Relaxed structures from a DFT study of Sb on Al's site in AlF3 (R-3c)

They can include metastable forms and reference structures, such as a clean host or a free molecule. Learned potentials proposed many of the starting structures, and made any amorphous part.

A periodic cell (Al15F48Sb, charge -4), relaxed in DD-RSH-CAM:
64
Lattice="-4.884 -8.4593 0 -9.768 0 0 -4.884 -2.8198 -8.323" pbc="T T T"
Al -9.885 -2.819 -8.261
Sb -18.691 -10.466 -7.784
F -7.186 -5.51 -7.362
F -14.507 -9.841 -7.272
F -11.157 -7.964 -7.332
F -13.55 -7.587 -7.29
F -8.68 -7.393 -7.252
F -11.927 -5.662 -7.265
F -11.213 -3.446 -7.329
F -15.906 -7.62 -7.181
F -8.815 -3.697 -7.165
F -16.987 -9.642 -7.142
F -14.155 -5.037 -7.104
F -6.424 -3.133 -7.1
Al -12.799 -4.182 -6.542
Al -9.784 -8.496 -6.294
Al -14.703 -8.44 -6.243
Al -7.352 -4.185 -6.212
F -13.318 -9.042 -5.355
F -10.888 -9.457 -5.244
F -10.09 -7.082 -5.23
F -8.414 -5.213 -5.176
F -10.823 -4.681 -5.169
F -12.544 -2.833 -5.17
F -15.73 -9.302 -5.087
F -8.468 -8.849 -5.074
F -14.778 -7.081 -5.105
F -6.004 -4.76 -5.145
F -13.252 -5.11 -4.954
F -7.642 -2.891 -5.027
Al -12.25 -9.825 -4.178
Al -2.482 -1.433 -4.181
Al -4.89 -5.658 -4.087
Al -9.881 -5.626 -4.148
F -12.005 -8.24 -3.523
F -8.775 -1.848 -3.255
F -6.347 -6.126 -3.199
F -11.199 -2.44 -3.207
F -7.151 -8.509 -3.066
F -8.747 -6.61 -3.123
F -11.159 -6.104 -3.087
F -9.485 -4.215 -3.074
F -4.74 -4.226 -3.052
F -6.268 -2.251 -3.085
F -3.855 -1.905 -3.125
F -13.69 -6.613 -2.917
Al -7.399 -7.05 -2.05
Al -4.931 -2.787 -2.061
Al -9.808 -2.728 -2.09
Al -12.41 -7.36 -1.859
F -7.569 -0.596 -1.514
F -10.189 -1.356 -1.266
F -10.812 -7.457 -1.051
F -6.105 -7.326 -1.073
F -7.729 -5.534 -1.111
F -3.562 -3.284 -1.075
F -8.416 -3.231 -1.078
F -8.497 -7.956 -0.97
F -12.387 -5.542 -1.045
F -10.863 -3.711 -1.046
F -6.009 -3.721 -1.036
F -5.101 -1.405 -1.017
Al -7.39 -4.181 -0.007
Al -2.436 -4.173 -0.004

A periodic cell (Al15F48Sb, charge -3, net moment 1 μB), relaxed in HSE06:
64
Lattice="-4.884 -8.4593 0 -9.768 0 0 -4.884 -2.8198 -8.323" pbc="T T T"
Al -9.864 -2.823 -8.314
Sb -9.191 -10.711 -7.427
F -11.257 -3.444 -7.397
F -17.148 -9.752 -7.345
F -11.23 -8.148 -7.325
F -13.585 -7.566 -7.3
F -8.757 -7.365 -7.287
F -7.032 -5.54 -7.345
F -14.417 -9.911 -7.219
F -15.975 -7.793 -7.232
F -11.663 -5.795 -7.237
F -8.867 -3.867 -7.244
F -13.893 -5.099 -7.097
F -6.562 -2.997 -7.148
Al -12.494 -4.355 -6.371
Al -9.804 -8.498 -6.258
Al -14.688 -8.445 -6.233
Al -7.378 -4.175 -6.244
F -10.811 -4.614 -5.252
F -10.88 -9.527 -5.159
F -13.28 -8.851 -5.217
F -10.201 -7.058 -5.221
F -14.977 -7.024 -5.183
F -8.36 -5.298 -5.208
F -5.93 -4.568 -5.2
F -15.697 -9.408 -5.133
F -8.387 -8.735 -5.076
F -12.518 -2.865 -5.121
F -7.847 -2.861 -5.063
F -13.133 -5.257 -4.903
Al -9.821 -5.597 -4.194
Al -2.47 -1.415 -4.155
Al -12.271 -9.852 -4.13
Al -4.919 -5.629 -4.135
F -11.745 -8.354 -3.307
F -6.437 -5.974 -3.266
F -11.215 -2.478 -3.153
F -7.012 -8.484 -3.073
F -13.713 -6.687 -3.053
F -8.815 -6.681 -3.129
F -11.226 -5.952 -3.132
F -9.402 -4.186 -3.136
F -4.587 -4.225 -3.078
F -6.369 -2.436 -3.074
F -3.918 -1.802 -3.143
F -8.788 -1.701 -3.101
Al -12.211 -7.057 -2.101
Al -7.359 -7.03 -2.064
Al -4.929 -2.812 -2.077
Al -9.819 -2.739 -2.02
F -12.949 -8.326 -1.285
F -5.954 -7.151 -1.17
F -10.7 -7.346 -1.119
F -12.621 -5.59 -1.094
F -7.848 -5.56 -1.121
F -10.818 -3.931 -1.085
F -8.329 -3.173 -1.078
F -3.495 -3.162 -1.07
F -10.354 -1.474 -1.075
F -5.282 -1.384 -1.103
F -8.39 -8.063 -0.975
F -5.92 -3.877 -1.049
Al -7.354 -4.236 -0.009
Al -2.461 -4.195 -0.013

A periodic cell (Al15F48Sb, charge -2), relaxed in HSE06:
64
Lattice="-4.884 -8.4593 0 -9.768 0 0 -4.884 -2.8198 -8.323" pbc="T T T"
Al -12.092 -7.065 -8.312
Al -7.291 -7.006 -8.299
Al -9.758 -2.821 -8.317
F -11.117 -8.183 -7.315
F -13.546 -7.435 -7.304
F -11.243 -3.211 -7.348
F -14.309 -9.886 -7.25
F -9.071 -9.75 -7.209
F -16.024 -8.032 -7.249
F -8.692 -7.284 -7.223
F -11.524 -5.774 -7.194
F -6.906 -5.559 -7.246
F -13.507 -4.479 -7.187
F -8.943 -3.965 -7.194
F -6.936 -2.686 -6.965
Al -9.678 -8.502 -6.267
Al -14.597 -8.448 -6.256
Al -12.124 -4.311 -6.228
Al -7.408 -4.125 -6.194
F -13.166 -8.855 -5.266
F -5.834 -4.53 -5.287
F -12.567 -2.826 -5.257
F -15.634 -9.468 -5.209
F -10.725 -9.545 -5.184
F -10.165 -7.053 -5.199
F -14.944 -7.022 -5.234
F -8.31 -5.325 -5.176
F -10.696 -4.527 -5.178
F -8.303 -8.747 -5.113
F -13.056 -5.326 -5.024
F -7.82 -2.957 -4.864
Al -12.148 -9.86 -4.167
Al -14.623 -5.599 -4.196
Al -9.749 -5.635 -4.151
Al -12.171 -1.421 -4.182
F -6.366 -5.932 -3.287
F -11.733 -8.372 -3.239
F -6.924 -8.427 -3.19
F -4.499 -4.198 -3.162
F -11.117 -2.494 -3.225
F -3.816 -1.803 -3.153
F -8.762 -6.695 -3.136
F -13.656 -6.649 -3.081
F -11.182 -5.951 -3.111
F -9.329 -4.228 -3.076
F -6.255 -2.397 -3.06
F -8.685 -1.658 -3.137
Al -12.202 -7.045 -2.074
Al -7.315 -7.014 -2.139
Al -4.827 -2.81 -2.083
Al -9.689 -2.738 -2.067
F -5.821 -7.301 -1.333
F -13.084 -8.202 -1.167
F -7.645 -5.583 -1.103
F -5.812 -3.887 -1.051
F -3.464 -3.296 -1.081
F -8.187 -3.206 -1.055
F -5.199 -1.392 -1.068
F -8.429 -7.877 -1.028
F -10.765 -7.396 -1.049
F -12.544 -5.643 -0.993
F -10.739 -3.861 -1.003
F -2.187 -1.281 -0.972
Sb -10.102 -0.742 -0.369

A periodic cell (Al15F48Sb, charge -3, net moment 1 μB), relaxed in DD-RSH-CAM:
64
Lattice="-4.884 -8.4593 0 -9.768 0 0 -4.884 -2.8198 -8.323" pbc="T T T"
Al -14.756 -11.266 -8.307
Sb -9.15 -10.721 -7.373
F -11.141 -8.076 -7.352
F -7.156 -5.558 -7.35
F -11.238 -3.479 -7.415
F -17.163 -9.759 -7.344
F -13.522 -7.643 -7.284
F -8.704 -7.452 -7.267
F -14.528 -9.884 -7.235
F -15.937 -7.746 -7.248
F -11.698 -5.795 -7.237
F -8.834 -3.746 -7.21
F -13.858 -5.144 -7.061
F -6.472 -3.097 -7.117
Al -12.49 -4.357 -6.366
Al -9.802 -8.49 -6.245
Al -14.697 -8.437 -6.245
Al -7.38 -4.187 -6.243
F -10.865 -4.702 -5.259
F -10.946 -9.415 -5.194
F -13.359 -8.977 -5.227
F -10.118 -7.052 -5.22
F -14.831 -7.016 -5.202
F -8.42 -5.214 -5.208
F -5.987 -4.686 -5.216
F -15.768 -9.269 -5.132
F -12.371 -2.829 -5.139
F -8.459 -8.819 -5.048
F -7.718 -2.875 -5.043
F -13.195 -5.106 -4.871
Al -9.829 -5.597 -4.196
Al -2.461 -1.408 -4.154
Al -12.271 -9.848 -4.142
Al -4.928 -5.627 -4.141
F -11.869 -8.34 -3.333
F -6.397 -6.086 -3.288
F -11.194 -6.02 -3.152
F -11.145 -2.372 -3.164
F -7.148 -8.49 -3.06
F -13.669 -6.575 -3.057
F -8.784 -6.592 -3.122
F -9.498 -4.187 -3.144
F -4.749 -4.227 -3.074
F -6.289 -2.292 -3.075
F -3.841 -1.928 -3.138
F -8.71 -1.804 -3.084
Al -12.218 -7.044 -2.12
Al -7.369 -7.03 -2.068
Al -4.925 -2.808 -2.072
Al -9.816 -2.753 -2.027
F -13.035 -8.229 -1.312
F -10.756 -7.452 -1.152
F -5.995 -7.25 -1.191
F -12.526 -5.608 -1.087
F -7.732 -5.551 -1.126
F -10.89 -3.85 -1.098
F -5.991 -3.76 -1.054
F -8.402 -3.267 -1.051
F -3.56 -3.29 -1.062
F -10.255 -1.485 -1.084
F -5.143 -1.387 -1.077
F -8.441 -7.958 -0.954
Al -7.349 -4.234 -0.001
Al -2.463 -4.22 -0.007

A periodic cell (Al15F48Sb, charge -2), relaxed in DD-RSH-CAM:
64
Lattice="-4.884 -8.4593 0 -9.768 0 0 -4.884 -2.8198 -8.323" pbc="T T T"
Al -12.089 -7.07 -8.31
Al -7.287 -6.997 -8.295
Al -9.743 -2.824 -8.316
F -11.187 -3.297 -7.365
F -14.422 -9.878 -7.264
F -11.047 -8.101 -7.332
F -15.944 -7.908 -7.252
F -13.476 -7.549 -7.299
F -7.004 -5.534 -7.266
F -9.159 -9.757 -7.19
F -8.624 -7.363 -7.209
F -11.624 -5.795 -7.168
F -13.452 -4.374 -7.194
F -8.913 -3.887 -7.162
F -6.938 -2.703 -6.915
Al -14.59 -8.451 -6.255
Al -9.682 -8.5 -6.261
Al -12.113 -4.305 -6.228
Al -7.407 -4.122 -6.173
F -13.239 -8.985 -5.256
F -5.874 -4.629 -5.298
F -12.447 -2.811 -5.275
F -10.793 -9.45 -5.192
F -15.698 -9.355 -5.22
F -10.074 -7.052 -5.197
F -14.805 -7.024 -5.231
F -8.348 -5.262 -5.165
F -10.73 -4.61 -5.179
F -8.368 -8.84 -5.106
F -13.107 -5.209 -5.014
F -7.701 -2.983 -4.811
Al -12.146 -9.863 -4.157
Al -14.623 -5.598 -4.194
Al -9.75 -5.641 -4.151
Al -12.17 -1.422 -4.196
F -11.856 -8.36 -3.256
F -6.329 -6.038 -3.315
F -11.049 -2.402 -3.254
F -7.062 -8.44 -3.196
F -3.741 -1.929 -3.164
F -8.728 -6.61 -3.114
F -13.606 -6.533 -3.063
F -11.137 -6.033 -3.113
F -9.415 -4.229 -3.088
F -4.642 -4.201 -3.144
F -8.612 -1.765 -3.097
F -6.177 -2.265 -3.049
Al -7.319 -7.026 -2.151
Al -12.206 -7.047 -2.07
Al -9.689 -2.756 -2.087
Al -4.813 -2.802 -2.08
F -5.85 -7.428 -1.401
F -13.162 -8.119 -1.188
F -10.798 -7.516 -1.081
F -7.502 -5.594 -1.113
F -3.504 -3.377 -1.076
F -5.052 -1.389 -1.064
F -8.438 -7.81 -1.006
F -12.416 -5.65 -0.973
F -10.801 -3.767 -1.026
F -5.881 -3.747 -1.04
F -8.29 -3.313 -1.02
F -2.213 -1.264 -0.986
Sb -10.15 -0.739 -0.423

A periodic cell (Al15F48Sb, charge -1, atomic moments summing to 0.6 μB), relaxed in r2SCAN:
64
Lattice="-4.884 -8.4593 0 -9.768 0 0 -4.884 -2.8198 -8.323" pbc="T T T"
Al -14.616 -11.26 -8.314
Al -17.091 -7.079 -8.311
Al -12.238 -7.038 -8.314
F -11.215 -8.133 -7.298
F -6.884 -5.651 -7.292
F -11.182 -3.143 -7.287
F -14.218 -9.877 -7.235
F -9.038 -9.648 -7.22
F -16.089 -8.12 -7.238
F -13.64 -7.385 -7.244
F -8.765 -7.252 -7.238
F -11.669 -5.703 -7.24
F -13.588 -4.252 -7.238
F -8.862 -3.969 -7.25
F -6.661 -3.001 -7.208
Al -14.65 -8.46 -6.224
Al -9.755 -8.436 -6.241
Al -12.188 -4.25 -6.244
Al -7.352 -4.233 -6.238
F -12.649 -2.788 -5.251
F -10.792 -9.554 -5.233
F -15.683 -9.488 -5.181
F -13.241 -8.838 -5.179
F -15.021 -7.049 -5.182
F -10.259 -7.035 -5.221
F -8.315 -5.369 -5.222
F -5.852 -4.567 -5.247
F -10.73 -4.521 -5.22
F -8.367 -8.7 -5.062
F -13.118 -5.312 -5.065
F -7.814 -2.901 -5.055
Al -7.336 -9.858 -4.156
Al -14.633 -5.636 -4.154
Al -9.767 -5.642 -4.221
Al -7.333 -1.426 -4.149
F -6.417 -5.945 -3.266
F -11.185 -2.582 -3.255
F -11.723 -8.399 -3.236
F -8.826 -6.757 -3.17
F -11.2 -5.901 -3.163
F -9.277 -4.272 -3.167
F -4.505 -4.239 -3.092
F -6.302 -2.441 -3.092
F -3.848 -1.788 -3.103
F -6.906 -8.454 -3.041
F -13.629 -6.706 -3.037
F -8.768 -1.766 -3.044
Al -12.064 -7.025 -2.096
Al -7.412 -6.936 -2.114
Al -9.827 -2.957 -2.107
Al -4.883 -2.819 -2.059
F -10.519 -7.243 -1.122
F -7.983 -5.499 -1.127
F -10.787 -4.178 -1.131
F -5.94 -3.87 -1.056
F -3.444 -3.205 -1.056
F -5.264 -1.372 -1.063
F -12.578 -8.265 -0.976
F -8.257 -8.093 -0.998
F -6.045 -6.76 -1.036
F -12.646 -5.707 -0.994
F -8.399 -3.117 -0.995
F -10.662 -1.877 -1.01
Sb -14.643 -8.466 -0.456

A periodic cell (Al15F48Sb, charge -3, atomic moments summing to 0.6 μB), relaxed in r2SCAN:
64
Lattice="-4.884 -8.4593 0 -9.768 0 0 -4.884 -2.8198 -8.323" pbc="T T T"
Al -9.866 -2.824 -8.316
Sb -9.2 -10.724 -7.434
F -11.255 -3.44 -7.391
F -17.15 -9.758 -7.342
F -11.239 -8.15 -7.316
F -13.589 -7.562 -7.301
F -8.763 -7.36 -7.286
F -7.021 -5.544 -7.343
F -8.867 -3.879 -7.252
F -14.407 -9.914 -7.219
F -15.979 -7.804 -7.233
F -11.658 -5.789 -7.238
F -6.57 -2.985 -7.163
F -13.904 -5.118 -7.09
Al -12.495 -4.353 -6.37
Al -9.803 -8.501 -6.259
Al -14.687 -8.446 -6.233
Al -7.376 -4.175 -6.248
F -10.809 -4.605 -5.256
F -10.869 -9.529 -5.15
F -13.273 -8.84 -5.215
F -10.205 -7.057 -5.22
F -14.993 -7.024 -5.182
F -8.356 -5.302 -5.21
F -5.925 -4.553 -5.198
F -15.689 -9.423 -5.135
F -8.38 -8.729 -5.081
F -12.524 -2.871 -5.118
F -7.855 -2.857 -5.07
F -13.123 -5.271 -4.905
Al -9.821 -5.597 -4.195
Al -2.466 -1.414 -4.155
Al -12.271 -9.85 -4.129
Al -4.917 -5.628 -4.136
F -11.738 -8.352 -3.303
F -6.443 -5.957 -3.263
F -6.992 -8.477 -3.08
F -13.717 -6.697 -3.053
F -8.818 -6.688 -3.132
F -11.231 -5.945 -3.132
F -9.392 -4.184 -3.136
F -4.568 -4.223 -3.08
F -11.219 -2.487 -3.149
F -6.374 -2.447 -3.075
F -3.917 -1.788 -3.136
F -8.796 -1.694 -3.102
Al -12.213 -7.055 -2.098
Al -7.361 -7.028 -2.069
Al -4.928 -2.812 -2.077
Al -9.818 -2.738 -2.017
F -12.939 -8.343 -1.278
F -5.947 -7.131 -1.167
F -10.699 -7.332 -1.114
F -12.634 -5.59 -1.095
F -7.86 -5.561 -1.122
F -10.811 -3.94 -1.085
F -8.322 -3.162 -1.08
F -3.491 -3.153 -1.065
F -10.371 -1.469 -1.067
F -5.3 -1.384 -1.105
F -8.391 -8.074 -0.989
F -5.915 -3.89 -1.05
Al -7.355 -4.236 -0.009
Al -2.46 -4.197 -0.012
